Magnetic moments of YFeGa (Pnma)

The starting structure is that of YNiGa (Pnma), with Ni replaced by Fe.

Method
VASP relaxed the atoms and the lattice in PBE, with PBE PAW potentials (Fe_pv, Ga_d, Y_sv), a 520 eV cutoff, Gaussian smearing of 0.1 eV and 4×6×4 k-points along the computed cell's own vectors. The spins are collinear and spin–orbit coupling is left out, so no moment has an orbital part. An atom's moment is the part within a sphere round it, so the atoms' moments needn't add up to the cell's. In a test, such moments on V to Ni lay typically 0.2 to 0.4 μB from measured ordered moments. In a test, a search of spin orders like the one below ended with antiparallel spins for three in four known antiferromagnets, and with parallel ones for seven in eight ferromagnets.

Computing times, on virtual CPUs of a shared Intel Xeon server
Method | k-points | Work | Runs | Total CPU time
PBE (VASP) | 4×6×4 | 1 cell of 12 atoms, relaxed | 12 | 11 h
A total includes any relaxation, mostly from another method's geometry, and further runs for band edges, spin states, other properties or references, whose cells and meshes can differ.

The PBE formation energy is against the pure elements, each relaxed by the same method, and has no fitted corrections. In a test on known compounds, such values lay typically 0.05 eV per atom from measured enthalpies, and over 0.18 in one case of ten. It doesn't show whether the crystal is stable against other compounds.

Structure
The crystal is orthorhombic (Pnma). Its 12-atom cell in fractional coordinates:
a, b, c = 7.126, 4.306, 7.34 Å; α, β, γ = 90°, 90°, 90°
Fe 0.8432 0.75 0.0701
Fe 0.3432 0.75 0.4299
Fe 0.1568 0.25 0.9299
Fe 0.6568 0.25 0.5701
Ga 0.2019 0.75 0.1012
Ga 0.7019 0.75 0.3988
Ga 0.7981 0.25 0.8988
Ga 0.2981 0.25 0.6012
Y 0.0024 0.75 0.6955
Y 0.5024 0.75 0.8045
Y 0.9976 0.25 0.3045
Y 0.4976 0.25 0.1955

Spin moments in μB, in the same order of atoms:
PBE: 2.16 2.16 −2.16 −2.16 0.01 0.01 −0.01 −0.01 0.04 0.04 −0.04 −0.04

Results
Property | Method and value
Net spin moment of the 12-atom cell | PBE gives 0.00 μB
Formation energy | PBE gives −0.317 eV/atom
Volume | PBE gives 18.77 Å³ per atom

In PBE the state given has antiparallel spins that cancel, and no gap or one of under 0.1 eV. Its spins started with sizes of 3 μB on Fe. The crystal was first relaxed from a start with parallel spins, and two other patterns of signs were then tried at that geometry. The lower lay 22 meV per atom of Fe below the first state, so it was relaxed in its turn and is the one given. The first had parallel spins, with a net moment of 6.16 μB for this cell. An order that wasn't tried may lie lower. The relaxation kept the symmetry of the atoms and their starting spins. Any distortions of under 0.02 Å were then averaged out.